Relaxed structures: MgZn2O3

In MgZn2O3, one Zn atom in 8 (site 1 of 2) was replaced by Cu or Ga. All runs used one cell of 24 atoms, in which the atoms and the lattice relaxed.

Cu substituting for Zn (site 1 of 2) in MgZn2O3 (P3m1), 1 in 8, spin-polarized, relaxed in r2SCAN (VASP):
{"group": "P3m1", "cell": {"a": 6.441, "c": 7.896}, "sites": [["Cu", "1a", 0, 0, 0.998], ["Mg", "1b", "1/3", "2/3", 0.6644], ["Mg", "3d", 0.3327, 0.1664, 0.6636], ["O", "1a", 0, 0, 0.2527], ["O", "1b", "1/3", "2/3", 0.9141], ["O", "1c", "2/3", "1/3", 0.5855], ["O", "3d", 0.0001, 0.5, 0.2504], ["O", "3d", 0.1669, 0.3339, 0.5859], ["O", "3d", 0.334, 0.167, 0.9134], ["Zn", "1c", "2/3", "1/3", 0.3357], ["Zn", "3d", 0.0003, 0.5002, 0.0013], ["Zn", "3d", 0.1662, 0.3324, 0.3353]]}

Cu substituting for Zn (site 1 of 2) in MgZn2O3 (P3m1), 1 in 8, spin-polarized, relaxed in PBEsol (VASP):
{"group": "P3m1", "cell": {"a": 6.447, "c": 7.882}, "sites": [["Cu", "1a", 0, 0, 0.9961], ["Mg", "1b", "1/3", "2/3", 0.6639], ["Mg", "3d", 0.3326, 0.1663, 0.6636], ["O", "1a", 0, 0, 0.2518], ["O", "1b", "1/3", "2/3", 0.9151], ["O", "1c", "2/3", "1/3", 0.5854], ["O", "3d", 0.0002, 0.5001, 0.2507], ["O", "3d", 0.1669, 0.3338, 0.5855], ["O", "3d", 0.3343, 0.1671, 0.9149], ["Zn", "1c", "2/3", "1/3", 0.3356], ["Zn", "3d", 0.0003, 0.5002, 0.0013], ["Zn", "3d", 0.1659, 0.3319, 0.3347]]}

Ga substituting for Zn (site 1 of 2) in MgZn2O3 (P3m1), 1 in 8, relaxed in r2SCAN (VASP):
{"group": "P3m1", "cell": {"a": 6.481, "c": 7.896}, "sites": [["Ga", "1a", 0, 0, 0.9999], ["Mg", "1b", "1/3", "2/3", 0.6613], ["Mg", "3d", 0.3325, 0.1663, 0.662], ["O", "1a", 0, 0, 0.2384], ["O", "1b", "1/3", "2/3", 0.9112], ["O", "1c", "2/3", "1/3", 0.5914], ["O", "3d", 0.166, 0.3321, 0.5856], ["O", "3d", 0.3184, 0.1592, 0.9166], ["O", "3d", 0.5005, 0.001, 0.2516], ["Zn", "1c", "2/3", "1/3", 0.3368], ["Zn", "3d", 0.0041, 0.502, 0.0028], ["Zn", "3d", 0.1678, 0.3357, 0.3351]]}

Ga substituting for Zn (site 1 of 2) in MgZn2O3 (P3m1), 1 in 8, relaxed in PBEsol (VASP):
{"group": "P3m1", "cell": {"a": 6.486, "c": 7.886}, "sites": [["Ga", "1a", 0, 0, 0.0007], ["Mg", "1b", "1/3", "2/3", 0.6609], ["Mg", "3d", 0.3324, 0.1662, 0.6618], ["O", "1a", 0, 0, 0.2394], ["O", "1b", "1/3", "2/3", 0.9121], ["O", "1c", "2/3", "1/3", 0.5909], ["O", "3d", 0.1661, 0.3321, 0.5847], ["O", "3d", 0.3187, 0.1594, 0.9177], ["O", "3d", 0.5007, 0.0013, 0.2516], ["Zn", "1c", "2/3", "1/3", 0.3371], ["Zn", "3d", 0.004, 0.502, 0.0027], ["Zn", "3d", 0.168, 0.336, 0.3344]]}
